Relaxed structures: TaIr3O8

In TaIr3O8, every Ir atom was replaced by Ti or V. Each began in the structure of TaIr3O8, and the atoms and the lattice relaxed within its symmetry.

TaIr3O8 (R-3), relaxed in rev-vdW-DF2 (VASP):
{"group": "R-3", "cell": {"a": 7.003, "c": 8.586}, "sites": [["Ir", "9d", 0, 0.5, 0.5], ["O", "6c", 0, 0, 0.1586], ["O", "18f", 0.0351, 0.2666, 0.6164], ["Ta", "3b", 0, 0, 0.5]]}

TaIr3O8 (R-3), relaxed in TM (VASP):
{"group": "R-3", "cell": {"a": 6.991, "c": 8.593}, "sites": [["Ir", "9d", 0, 0.5, 0.5], ["O", "6c", 0, 0, 0.158], ["O", "18f", 0.0355, 0.2663, 0.6165], ["Ta", "3b", 0, 0, 0.5]]}

TaIr3O8 (R-3), relaxed in HSE06 (our DFT code):
{"group": "R-3", "cell": {"a": 6.876, "c": 8.654}, "sites": [["Ir", "9d", 0, 0.5, 0.5], ["O", "6c", 0, 0, 0.1551], ["O", "18f", 0.0383, 0.2666, 0.6171], ["Ta", "3b", 0, 0, 0.5]]}

TaIr3O8 (R-3), relaxed in vdW-DF-C09 (SIESTA):
{"group": "R-3", "cell": {"a": 6.962, "c": 8.514}, "sites": [["Ir", "9d", 0, 0.5, 0.5], ["O", "6c", 0, 0, 0.1583], ["O", "18f", 0.0338, 0.2666, 0.6167], ["Ta", "3b", 0, 0, 0.5]]}

TaTi3O8 (R-3), spin-polarized, unstable to distortion according to a learned potential, relaxed in PBEsol (our DFT code) (doubtful: two programs disagree under PBEsol):
{"group": "R-3", "cell": {"a": 6.902, "c": 8.551}, "sites": [["O", "6c", 0, 0, 0.1608], ["O", "18f", 0.0455, 0.2727, 0.6147], ["Ta", "3b", 0, 0, 0.5], ["Ti", "9d", 0, 0.5, 0.5]]}

TaTi3O8 (R-3), spin-polarized, unstable to distortion according to a learned potential, relaxed in HSE06 (our DFT code):
{"group": "R-3", "cell": {"a": 6.877, "c": 8.635}, "sites": [["O", "6c", 0, 0, 0.1599], ["O", "18f", 0.0483, 0.2722, 0.6149], ["Ta", "3b", 0, 0, 0.5], ["Ti", "9d", 0, 0.5, 0.5]]}

TaV3O8 (R-3), spin-polarized, unstable to distortion according to a learned potential, relaxed in PBEsol (our DFT code):
{"group": "R-3", "cell": {"a": 6.879, "c": 8.223}, "sites": [["O", "6c", 0, 0, 0.1658], ["O", "18f", 0.0405, 0.2771, 0.6142], ["Ta", "3b", 0, 0, 0.5], ["V", "9d", 0, 0.5, 0.5]]}

TaV3O8 (R-3), spin-polarized, unstable to distortion according to a learned potential, relaxed in rev-vdW-DF2 (VASP):
{"group": "R-3", "cell": {"a": 6.898, "c": 8.347}, "sites": [["O", "6c", 0, 0, 0.1626], ["O", "18f", 0.0402, 0.2756, 0.6152], ["Ta", "3b", 0, 0, 0.5], ["V", "9d", 0, 0.5, 0.5]]}

TaV3O8 (R-3), spin-polarized, unstable to distortion according to a learned potential, relaxed in TM (VASP):
{"group": "R-3", "cell": {"a": 6.908, "c": 8.393}, "sites": [["O", "6c", 0, 0, 0.1615], ["O", "18f", 0.0399, 0.2741, 0.6152], ["Ta", "3b", 0, 0, 0.5], ["V", "9d", 0, 0.5, 0.5]]}

TaV3O8 (R-3), spin-polarized, unstable to distortion according to a learned potential, relaxed in HSE06 (our DFT code):
{"group": "R-3", "cell": {"a": 6.847, "c": 8.38}, "sites": [["O", "6c", 0, 0, 0.1611], ["O", "18f", 0.0411, 0.274, 0.6148], ["Ta", "3b", 0, 0, 0.5], ["V", "9d", 0, 0.5, 0.5]]}

TaV3O8 (R-3), spin-polarized, unstable to distortion according to a learned potential, relaxed in vdW-DF-C09 (SIESTA):
{"group": "R-3", "cell": {"a": 6.868, "c": 8.313}, "sites": [["O", "6c", 0, 0, 0.162], ["O", "18f", 0.0396, 0.2754, 0.6153], ["Ta", "3b", 0, 0, 0.5], ["V", "9d", 0, 0.5, 0.5]]}

TaV3O8 (R-3), held on the lattice of TaIr3O8, spin-polarized, relaxed in r2SCAN (our DFT code):
{"group": "R-3", "cell": {"a": 6.956, "c": 8.566}, "sites": [["O", "6c", 0, 0, 0.1611], ["O", "18f", 0.0421, 0.2731, 0.6143], ["Ta", "3b", 0, 0, 0.5], ["V", "9d", 0, 0.5, 0.5]]}

TaV3O8 (R-3), held on the lattice of TaIr3O8, spin-polarized, relaxed in PBEsol (our DFT code):
{"group": "R-3", "cell": {"a": 6.964, "c": 8.45}, "sites": [["O", "6c", 0, 0, 0.1637], ["O", "18f", 0.0429, 0.2756, 0.6144], ["Ta", "3b", 0, 0, 0.5], ["V", "9d", 0, 0.5, 0.5]]}

TaV3O8 (R-3), held on the lattice of TaIr3O8, spin-polarized, relaxed in HSE06 (our DFT code):
{"group": "R-3", "cell": {"a": 6.876, "c": 8.653}, "sites": [["O", "6c", 0, 0, 0.1597], ["O", "18f", 0.0426, 0.2727, 0.6147], ["Ta", "3b", 0, 0, 0.5], ["V", "9d", 0, 0.5, 0.5]]}
